Relaxed structures: Zr2Ti3N5

A uniaxial stress strained Zr2Ti3N5 along [001]. Positive strain is tensile. Indices refer to the conventional cell of the ordered crystal (C2/m). On the cubic axes of the simpler crystal in which Ti and Zr aren't told apart, [001] is of the type <111>. The atoms and the rest of the lattice relaxed, so that the only stress is the imposed one.

Zr2Ti3N5 (C2/m), -2.4% uniaxial strain along [001], relaxed in PBE (VASP):
{"group": "C2/m", "cell": {"a": 10.337, "b": 3.137, "c": 7.447, "beta": 118.69}, "sites": [["N", "2d", 0, 0.5, 0.5], ["N", "4i", 0.1038, 0, 0.9075], ["N", "4i", 0.2031, 0.5, 0.2895], ["Ti", "2b", 0, 0.5, 0], ["Ti", "4i", 0.2066, 0.5, 0.8137], ["Zr", "4i", 0.0967, 0, 0.3917]]}

Zr2Ti3N5 (C2/m), -1.2% uniaxial strain along [001], relaxed in PBE (VASP):
{"group": "C2/m", "cell": {"a": 10.339, "b": 3.126, "c": 7.538, "beta": 119.06}, "sites": [["N", "2d", 0, 0.5, 0.5], ["N", "4i", 0.1038, 0, 0.9075], ["N", "4i", 0.2029, 0.5, 0.2892], ["Ti", "2b", 0, 0.5, 0], ["Ti", "4i", 0.2073, 0.5, 0.8137], ["Zr", "4i", 0.0963, 0, 0.3915]]}

Zr2Ti3N5 (C2/m), +1.2% uniaxial strain along [001], relaxed in PBE (VASP):
{"group": "C2/m", "cell": {"a": 10.344, "b": 3.105, "c": 7.721, "beta": 119.78}, "sites": [["N", "2d", 0, 0.5, 0.5], ["N", "4i", 0.1039, 0, 0.9076], ["N", "4i", 0.2023, 0.5, 0.2885], ["Ti", "2b", 0, 0.5, 0], ["Ti", "4i", 0.2086, 0.5, 0.8139], ["Zr", "4i", 0.0955, 0, 0.3912]]}

Zr2Ti3N5 (C2/m), +2.4% uniaxial strain along [001], relaxed in PBE (VASP):
{"group": "C2/m", "cell": {"a": 10.348, "b": 3.096, "c": 7.813, "beta": 120.13}, "sites": [["N", "2d", 0, 0.5, 0.5], ["N", "4i", 0.104, 0, 0.9076], ["N", "4i", 0.202, 0.5, 0.2882], ["Ti", "2b", 0, 0.5, 0], ["Ti", "4i", 0.2093, 0.5, 0.8141], ["Zr", "4i", 0.0951, 0, 0.391]]}

Zr2Ti3N5 (C2/m), +2.4% uniaxial strain along [001], other dimensions held, relaxed in PBE (VASP):
{"group": "C2/m", "cell": {"a": 10.402, "b": 3.115, "c": 7.813, "beta": 120.02}, "sites": [["N", "2d", 0, 0.5, 0.5], ["N", "4i", 0.104, 0, 0.9074], ["N", "4i", 0.2019, 0.5, 0.2888], ["Ti", "2b", 0, 0.5, 0], ["Ti", "4i", 0.2101, 0.5, 0.8147], ["Zr", "4i", 0.0948, 0, 0.3906]]}
